Relaxed structures: HfZrGe2O8

In HfZrGe2O8, every Ge atom was replaced by Si or Sn. Each began in the structure of HfZrGe2O8, and the atoms and the lattice relaxed within its symmetry.

HfZrSi2O8 (Pmmm), held on the lattice of HfZrGe2O8, relaxed in PBE:
{"group": "Pmmm", "cell": {"a": 3.092, "b": 6.668, "c": 6.716}, "sites": [["Hf", "1c", 0, 0, 0.5], ["O", "2o", 0.5, 0.3269, 0], ["O", "2p", 0.5, 0.218, 0.5], ["O", "2q", 0, 0, 0.1967], ["O", "2r", 0, 0.5, 0.3137], ["Si", "1e", 0, 0.5, 0], ["Si", "1h", 0.5, 0.5, 0.5], ["Zr", "1b", 0.5, 0, 0]]}
